Relaxed structures: Zr3TiO8

In Zr3TiO8, every Ti atom was replaced by Si, Ge or Hf. Each began in the structure of Zr3TiO8, and the atoms and the lattice relaxed within its symmetry.

Zr3SiO8 (Amm2), unstable to distortion according to a learned potential, relaxed in PBE (Quantum ESPRESSO):
{"group": "Amm2", "cell": {"a": 3.692, "b": 6.633, "c": 11.027}, "sites": [["O", "2a", 0, 0, 0.086], ["O", "2a", 0, 0, 0.3187], ["O", "2a", 0, 0, 0.5737], ["O", "2a", 0, 0, 0.8474], ["O", "4e", 0.5, 0.2095, 0.4318], ["O", "4e", 0.5, 0.2096, 0.6574], ["Si", "2b", 0.5, 0, 0.5273], ["Zr", "2b", 0.5, 0, 0.996], ["Zr", "4d", 0, 0.2481, 0.7362]]}

Zr3HfO8 (Amm2), held on the lattice of Zr3TiO8, relaxed in PBE (Quantum ESPRESSO):
{"group": "Amm2", "cell": {"a": 3.582, "b": 7.113, "c": 10.603}, "sites": [["Hf", "2b", 0.5, 0, 0.5009], ["O", "2a", 0, 0, 0.0978], ["O", "2a", 0, 0, 0.3484], ["O", "2a", 0, 0, 0.5969], ["O", "2a", 0, 0, 0.8479], ["O", "4e", 0.5, 0.2481, 0.6521], ["O", "4e", 0.5, 0.2493, 0.4024], ["Zr", "2b", 0.5, 0, 0.9997], ["Zr", "4d", 0, 0.2499, 0.2497]]}
